Relaxed structures: HfZrMoRh

Hydrostatic pressure was applied to HfZrMoRh. The atoms and the lattice relaxed at each pressure.

HfZrMoRh (P4mm), relaxed in LDA (Quantum ESPRESSO):
{"group": "P4mm", "cell": {"a": 3.237, "c": 6.472}, "sites": [["Hf", "1a", 0, 0, 0.9997], ["Mo", "1b", 0.5, 0.5, 0.2484], ["Rh", "1b", 0.5, 0.5, 0.753], ["Zr", "1a", 0, 0, 0.4986]]}

HfZrMoRh (P4mm), relaxed in mBEEF (VASP):
{"group": "P4mm", "cell": {"a": 3.266, "c": 6.544}, "sites": [["Hf", "1a", 0, 0, 0.0009], ["Mo", "1b", 0.5, 0.5, 0.2465], ["Rh", "1b", 0.5, 0.5, 0.755], ["Zr", "1a", 0, 0, 0.4973]]}

HfZrMoRh (P4mm), relaxed in r2SCAN+SOC (our DFT code):
{"group": "P4mm", "cell": {"a": 3.288, "c": 6.594}, "sites": [["Hf", "1a", 0, 0, 0.0001], ["Mo", "1b", 0.5, 0.5, 0.2483], ["Rh", "1b", 0.5, 0.5, 0.7533], ["Zr", "1a", 0, 0, 0.4981]]}

HfZrMoRh (P4mm), relaxed in optB88-vdW (SIESTA):
{"group": "P4mm", "cell": {"a": 3.301, "c": 6.603}, "sites": [["Hf", "1a", 0, 0, 0.0006], ["Mo", "1b", 0.5, 0.5, 0.2483], ["Rh", "1b", 0.5, 0.5, 0.7527], ["Zr", "1a", 0, 0, 0.498]]}

HfZrMoRh (P4mm), at 3 GPa, relaxed in r2SCAN (our DFT code):
{"group": "P4mm", "cell": {"a": 3.272, "c": 6.557}, "sites": [["Hf", "1a", 0, 0, 0.0001], ["Mo", "1b", 0.5, 0.5, 0.2486], ["Rh", "1b", 0.5, 0.5, 0.7527], ["Zr", "1a", 0, 0, 0.4984]]}

HfZrMoRh (P4mm), at 3 GPa, relaxed in PBEsol (our DFT code):
{"group": "P4mm", "cell": {"a": 3.247, "c": 6.496}, "sites": [["Hf", "1a", 0, 0, 0], ["Mo", "1b", 0.5, 0.5, 0.2489], ["Rh", "1b", 0.5, 0.5, 0.7522], ["Zr", "1a", 0, 0, 0.4987]]}

HfZrMoRh (P4mm), at 3 GPa, relaxed in LDA (Quantum ESPRESSO):
{"group": "P4mm", "cell": {"a": 3.221, "c": 6.438}, "sites": [["Hf", "1a", 0, 0, 0.9997], ["Mo", "1b", 0.5, 0.5, 0.2485], ["Rh", "1b", 0.5, 0.5, 0.7529], ["Zr", "1a", 0, 0, 0.4986]]}

HfZrMoRh (P4mm), at 3 GPa, relaxed in mBEEF (VASP):
{"group": "P4mm", "cell": {"a": 3.247, "c": 6.51}, "sites": [["Hf", "1a", 0, 0, 0.0007], ["Mo", "1b", 0.5, 0.5, 0.2467], ["Rh", "1b", 0.5, 0.5, 0.7549], ["Zr", "1a", 0, 0, 0.4975]]}

HfZrMoRh (P4mm), at 3 GPa, relaxed in r2SCAN+SOC (our DFT code):
{"group": "P4mm", "cell": {"a": 3.27, "c": 6.556}, "sites": [["Hf", "1a", 0, 0, 0], ["Mo", "1b", 0.5, 0.5, 0.2484], ["Rh", "1b", 0.5, 0.5, 0.7531], ["Zr", "1a", 0, 0, 0.4983]]}

HfZrMoRh (P4mm), at 3 GPa, relaxed in HSE06 (our DFT code):
{"group": "P4mm", "cell": {"a": 3.263, "c": 6.565}, "sites": [["Hf", "1a", 0, 0, 0.0013], ["Mo", "1b", 0.5, 0.5, 0.2495], ["Rh", "1b", 0.5, 0.5, 0.7517], ["Zr", "1a", 0, 0, 0.4972]]}

HfZrMoRh (P4mm), at 6 GPa, relaxed in r2SCAN (our DFT code):
{"group": "P4mm", "cell": {"a": 3.255, "c": 6.522}, "sites": [["Hf", "1a", 0, 0, 0], ["Mo", "1b", 0.5, 0.5, 0.2486], ["Rh", "1b", 0.5, 0.5, 0.7526], ["Zr", "1a", 0, 0, 0.4984]]}

HfZrMoRh (P4mm), at 6 GPa, relaxed in PBEsol (our DFT code):
{"group": "P4mm", "cell": {"a": 3.231, "c": 6.462}, "sites": [["Hf", "1a", 0, 0, 0.9999], ["Mo", "1b", 0.5, 0.5, 0.2489], ["Rh", "1b", 0.5, 0.5, 0.7521], ["Zr", "1a", 0, 0, 0.4987]]}

HfZrMoRh (P4mm), at 6 GPa, relaxed in LDA (Quantum ESPRESSO):
{"group": "P4mm", "cell": {"a": 3.206, "c": 6.407}, "sites": [["Hf", "1a", 0, 0, 0.9997], ["Mo", "1b", 0.5, 0.5, 0.2486], ["Rh", "1b", 0.5, 0.5, 0.7528], ["Zr", "1a", 0, 0, 0.4986]]}

HfZrMoRh (P4mm), at 6 GPa, relaxed in mBEEF (VASP):
{"group": "P4mm", "cell": {"a": 3.23, "c": 6.477}, "sites": [["Hf", "1a", 0, 0, 0.0007], ["Mo", "1b", 0.5, 0.5, 0.2468], ["Rh", "1b", 0.5, 0.5, 0.7547], ["Zr", "1a", 0, 0, 0.4976]]}

HfZrMoRh (P4mm), at 6 GPa, relaxed in r2SCAN+SOC (our DFT code):
{"group": "P4mm", "cell": {"a": 3.253, "c": 6.521}, "sites": [["Hf", "1a", 0, 0, 0.9999], ["Mo", "1b", 0.5, 0.5, 0.2485], ["Rh", "1b", 0.5, 0.5, 0.753], ["Zr", "1a", 0, 0, 0.4984]]}

HfZrMoRh (P4mm), at 6 GPa, relaxed in HSE06 (our DFT code):
{"group": "P4mm", "cell": {"a": 3.246, "c": 6.532}, "sites": [["Hf", "1a", 0, 0, 0.0012], ["Mo", "1b", 0.5, 0.5, 0.2496], ["Rh", "1b", 0.5, 0.5, 0.7516], ["Zr", "1a", 0, 0, 0.4973]]}

HfZrMoRh (P4mm), at 9 GPa, relaxed in r2SCAN (our DFT code):
{"group": "P4mm", "cell": {"a": 3.239, "c": 6.489}, "sites": [["Hf", "1a", 0, 0, 0], ["Mo", "1b", 0.5, 0.5, 0.2487], ["Rh", "1b", 0.5, 0.5, 0.7525], ["Zr", "1a", 0, 0, 0.4985]]}

HfZrMoRh (P4mm), at 9 GPa, relaxed in PBEsol (our DFT code):
{"group": "P4mm", "cell": {"a": 3.216, "c": 6.43}, "sites": [["Hf", "1a", 0, 0, 0.9999], ["Mo", "1b", 0.5, 0.5, 0.249], ["Rh", "1b", 0.5, 0.5, 0.752], ["Zr", "1a", 0, 0, 0.4988]]}

HfZrMoRh (P4mm), at 9 GPa, relaxed in LDA (Quantum ESPRESSO):
{"group": "P4mm", "cell": {"a": 3.191, "c": 6.377}, "sites": [["Hf", "1a", 0, 0, 0.9997], ["Mo", "1b", 0.5, 0.5, 0.2487], ["Rh", "1b", 0.5, 0.5, 0.7527], ["Zr", "1a", 0, 0, 0.4987]]}

HfZrMoRh (P4mm), at 9 GPa, relaxed in mBEEF (VASP):
{"group": "P4mm", "cell": {"a": 3.214, "c": 6.446}, "sites": [["Hf", "1a", 0, 0, 0.0006], ["Mo", "1b", 0.5, 0.5, 0.2469], ["Rh", "1b", 0.5, 0.5, 0.7545], ["Zr", "1a", 0, 0, 0.4977]]}

HfZrMoRh (P4mm), at 9 GPa, relaxed in r2SCAN+SOC (our DFT code):
{"group": "P4mm", "cell": {"a": 3.237, "c": 6.489}, "sites": [["Hf", "1a", 0, 0, 0.9999], ["Mo", "1b", 0.5, 0.5, 0.2485], ["Rh", "1b", 0.5, 0.5, 0.7528], ["Zr", "1a", 0, 0, 0.4985]]}

HfZrMoRh (P4mm), at 9 GPa, relaxed in HSE06 (our DFT code):
{"group": "P4mm", "cell": {"a": 3.23, "c": 6.5}, "sites": [["Hf", "1a", 0, 0, 0.0011], ["Mo", "1b", 0.5, 0.5, 0.2497], ["Rh", "1b", 0.5, 0.5, 0.7515], ["Zr", "1a", 0, 0, 0.4974]]}

HfZrMoRh (P4mm), at 9 GPa, relaxed in optB88-vdW (SIESTA):
{"group": "P4mm", "cell": {"a": 3.251, "c": 6.499}, "sites": [["Hf", "1a", 0, 0, 0.0004], ["Mo", "1b", 0.5, 0.5, 0.2486], ["Rh", "1b", 0.5, 0.5, 0.7524], ["Zr", "1a", 0, 0, 0.4983]]}
